Crystal record: Tb3Mn2C6 (P63/m)

The starting structure is Materials Project mp-28827.

Method
VASP relaxed the atoms and the lattice in PBE, with PBE PAW potentials (C, Mn_pv, Tb_3), a 520 eV cutoff, Gaussian smearing of 0.1 eV and 4×4×5 k-points along the computed cell's own vectors. The spins are collinear and spin–orbit coupling is left out, so no moment has an orbital part. An atom's moment is the part within a sphere round it, so the atoms' moments needn't add up to the cell's. In a test, such moments on V to Ni lay typically 0.2 to 0.4 μB from measured ordered moments. In a test, a search of spin orders like the one below ended with antiparallel spins for three in four known antiferromagnets, and with parallel ones for seven in eight ferromagnets.

Computing times, on virtual CPUs of a shared server
Method | k-points | Work | Runs | Total CPU time
PBE (VASP) | 4×4×5 | 1 cell of 22 atoms, relaxed | 5 | 82 min
A total includes any relaxation, mostly from another method's geometry, and further runs for band edges, spin states, other properties or references, whose cells and meshes can differ.

The 4f electrons of Tb are frozen in the core, as in Tb³⁺, so no computed moment includes theirs. By Hund's rules the free ion has 9 μB, from spin and orbit together, and a crystal's field can lower that. The PBE formation energy is against the pure elements, each relaxed by the same method, and has no fitted corrections. In a test on known compounds, such values lay typically 0.05 eV per atom from measured enthalpies, and over 0.18 in one case of ten. It doesn't show whether the crystal is stable against other compounds.

Structure
The crystal is hexagonal (P63/m). Its 22-atom cell in extended XYZ format, in Å:
22
Lattice="8.116 0 0 -4.058 7.0287 0 0 0 4.9937" pbc="T T T"
C 2.99 5.686 1.248
C 4.687 5.432 3.745
C 6.419 0.254 3.745
C -2.361 6.775 1.248
C -0.629 1.596 1.248
C 1.068 1.343 3.745
C 1.794 5.025 1.248
C 4.661 4.067 3.745
C 5.249 0.959 3.745
C -1.191 6.07 1.248
C 2.264 2.004 3.745
C -0.603 2.962 1.248
Mn 0 0 0
Mn 0 0 2.497
Mn 0 4.686 1.248
Mn 4.058 2.343 3.745
Tb 5.298 0.457 1.248
Tb 2.253 4.817 3.745
Tb -1.013 2.669 3.745
Tb 5.071 4.36 1.248
Tb 1.805 2.212 1.248
Tb -1.24 6.572 3.745

Spin moments in μB, without the 4f electrons of Tb, in the same order of atoms:
PBE: −0.04 −0.04 −0.04 −0.04 −0.04 −0.04 −0.02 −0.02 −0.02 −0.02 −0.02 −0.02 1.88 1.88 0.84 0.84 −0.04 −0.04 −0.04 −0.04 −0.04 −0.04

Results
Net spin moment of the 22-atom cell, without the 4f electrons of Tb: PBE gives 4.73 μB
Formation energy: PBE gives −0.280 eV/atom
Volume: PBE gives 12.95 Å³ per atom

In PBE the state given has parallel spins, and no gap or one of under 0.1 eV. Its spins started with sizes of 4 μB on Mn. The crystal was first relaxed from a start with parallel spins, and two other patterns of signs were then tried at that geometry. The first state is the one given. The nearest other had antiparallel spins that cancel, and lay 28 meV per atom of Mn above it. An order that wasn't tried may lie lower. The relaxation kept the symmetry of the atoms and their starting spins. Any distortions of under 0.02 Å were then averaged out.

Experiment
The measured lattice constant a is 8.105 Å (Kahnert et al., 1993), while PBE gives 8.116 Å. The measured lattice constant c is 5.005 Å (Kahnert et al., 1993), while PBE gives 4.994 Å.